Crystal record: Cu2HgHfS3Se (Cm)

This crystal was modelled from Cu2HgSnS3Se (Cm) by replacing Sn by Hf.

Method
r2SCAN: meta-GGA DFT (VASP), gave the structure
HSE06: hybrid DFT (VASP), at the r2SCAN geometry
PBEsol: plane-wave DFT (VASP), relaxed for itself

Computing times, on virtual CPUs of a shared Intel Xeon server
Method | k-points | One run
r2SCAN (VASP) | 7×7×7 | not given
r2SCAN (GPAW) | 7×7×7 | 8.1 min on 8 CPUs
PBEsol (VASP) | 7×7×7 | not given
TPSS (VASP) | 7×7×7 | not given
HSE06 (VASP) | 6×6×6 | not given
r2SCAN0 (VASP) | 4×4×4 | not given
One run is the wall time to compute the 8-atom cell from scratch, at fixed geometry with those k-points, plus any analysis of its bands, orbitals and charges, which differs between methods. HSE06 (VASP) takes its exact exchange from every second k-point along each axis.

Spin-orbit coupling is left out of the properties listed below, though the crystal holds Hg. The formation energy's elemental references include the S8 molecule.

Structure
The crystal is monoclinic (Cm). Its primitive cell in POSCAR format:
Cu2HgHfS3Se
1.0
3.9783 -3.9929 0.0044
3.9783 3.9929 0.0044
-3.9332 0 5.5182
S Cu Se Hf Hg
3 2 1 1 1
Direct
0.8954 0.8954 0.7627
0.0924 0.6139 0.2107
0.6139 0.0924 0.2107
0.7638 0.237 0.0016
0.237 0.7638 0.0016
0.3687 0.3687 0.7678
0.9804 0.9804 0.4749
0.5003 0.5003 0.4885

Properties
Method | Band gap (eV) | Formation energy (eV/atom) | Volume per atom (Å³) | Harmonic-mean electron mass (m_e)
r2SCAN | 0.71 | −0.727 | 21.93 | 0.511
HSE06 | 1.51 | n/a | n/a | n/a
PBEsol | 0.55 | −0.599 | 21.34 | 0.474

In r2SCAN the gap is indirect; the valence edge is mainly Cu d and S p; the conduction edge is mainly Hf d and Hg s. r2SCAN0 typically makes a semiconductor's gap 0.7 eV too wide. The hybrid r2SCAN0 in the program VASP disagrees on the band gap, giving 2.33 eV. VdW-DF2 in the program VASP disagrees on the volume per atom, giving 24.69 Å³.

Stability
At 0 K, the machine-learned potential PET-OMAD-S finds no imaginary vibration in a supercell of 64 atoms.